Relaxed structures: Ge2SbGaTe5

In Ge2SbGaTe5, every Ga atom was replaced by Al, Sc, In or Bi. Each began in the structure of Ge2SbGaTe5, and the atoms and the lattice relaxed within its symmetry.

Ge2SbScTe5 (P3m1), held on the lattice of Ge2SbGaTe5, relaxed in rev-vdW-DF2 (VASP):
{"group": "P3m1", "cell": {"a": 4.195, "c": 16.769}, "sites": [["Ge", "1b", "1/3", "2/3", 0.896], ["Ge", "1c", "2/3", "1/3", 0.1014], ["Sb", "1a", 0, 0, 0.6745], ["Sc", "1a", 0, 0, 0.3193], ["Te", "1a", 0, 0, 0.0069], ["Te", "1b", "1/3", "2/3", 0.2147], ["Te", "1b", "1/3", "2/3", 0.5727], ["Te", "1c", "2/3", "1/3", 0.4121], ["Te", "1c", "2/3", "1/3", 0.8022]]}
